Relaxed structures: CsCaF3

Hydrostatic pressure was applied to CsCaF3. The atoms and the lattice relaxed at each pressure.

CsCaF3 (Pm-3m), relaxed in WC (Quantum ESPRESSO):
{"group": "Pm-3m", "cell": {"a": 4.494}, "sites": [["Ca", "1b", 0.5, 0.5, 0.5], ["Cs", "1a", 0, 0, 0], ["F", "3c", 0, 0.5, 0.5]]}

CsCaF3 (Pm-3m), relaxed in LDA (CP2K):
{"group": "Pm-3m", "cell": {"a": 4.429}, "sites": [["Ca", "1b", 0.5, 0.5, 0.5], ["Cs", "1a", 0, 0, 0], ["F", "3c", 0, 0.5, 0.5]]}

CsCaF3 (Pm-3m), at 2 GPa, relaxed in PBEsol (GPAW):
{"group": "Pm-3m", "cell": {"a": 4.445}, "sites": [["Ca", "1b", 0.5, 0.5, 0.5], ["Cs", "1a", 0, 0, 0], ["F", "3c", 0, 0.5, 0.5]]}

CsCaF3 (Pm-3m), at 2 GPa, relaxed in WC (Quantum ESPRESSO):
{"group": "Pm-3m", "cell": {"a": 4.442}, "sites": [["Ca", "1b", 0.5, 0.5, 0.5], ["Cs", "1a", 0, 0, 0], ["F", "3c", 0, 0.5, 0.5]]}

CsCaF3 (Pm-3m), at 2 GPa, relaxed in LDA (CP2K):
{"group": "Pm-3m", "cell": {"a": 4.387}, "sites": [["Ca", "1b", 0.5, 0.5, 0.5], ["Cs", "1a", 0, 0, 0], ["F", "3c", 0, 0.5, 0.5]]}

CsCaF3 (Pm-3m), at 4 GPa, relaxed in PBEsol (GPAW):
{"group": "Pm-3m", "cell": {"a": 4.402}, "sites": [["Ca", "1b", 0.5, 0.5, 0.5], ["Cs", "1a", 0, 0, 0], ["F", "3c", 0, 0.5, 0.5]]}

CsCaF3 (Pm-3m), at 4 GPa, relaxed in WC (Quantum ESPRESSO):
{"group": "Pm-3m", "cell": {"a": 4.399}, "sites": [["Ca", "1b", 0.5, 0.5, 0.5], ["Cs", "1a", 0, 0, 0], ["F", "3c", 0, 0.5, 0.5]]}

CsCaF3 (Pm-3m), at 4 GPa, relaxed in LDA (CP2K):
{"group": "Pm-3m", "cell": {"a": 4.349}, "sites": [["Ca", "1b", 0.5, 0.5, 0.5], ["Cs", "1a", 0, 0, 0], ["F", "3c", 0, 0.5, 0.5]]}

CsCaF3 (Pm-3m), at 6 GPa, relaxed in PBEsol (GPAW):
{"group": "Pm-3m", "cell": {"a": 4.364}, "sites": [["Ca", "1b", 0.5, 0.5, 0.5], ["Cs", "1a", 0, 0, 0], ["F", "3c", 0, 0.5, 0.5]]}

CsCaF3 (Pm-3m), at 6 GPa, relaxed in WC (Quantum ESPRESSO):
{"group": "Pm-3m", "cell": {"a": 4.36}, "sites": [["Ca", "1b", 0.5, 0.5, 0.5], ["Cs", "1a", 0, 0, 0], ["F", "3c", 0, 0.5, 0.5]]}

CsCaF3 (Pm-3m), at 6 GPa, relaxed in r2SCAN (VASP):
{"group": "Pm-3m", "cell": {"a": 4.395}, "sites": [["Ca", "1b", 0.5, 0.5, 0.5], ["Cs", "1a", 0, 0, 0], ["F", "3c", 0, 0.5, 0.5]]}

CsCaF3 (Pm-3m), at 6 GPa, relaxed in LDA (CP2K):
{"group": "Pm-3m", "cell": {"a": 4.316}, "sites": [["Ca", "1b", 0.5, 0.5, 0.5], ["Cs", "1a", 0, 0, 0], ["F", "3c", 0, 0.5, 0.5]]}
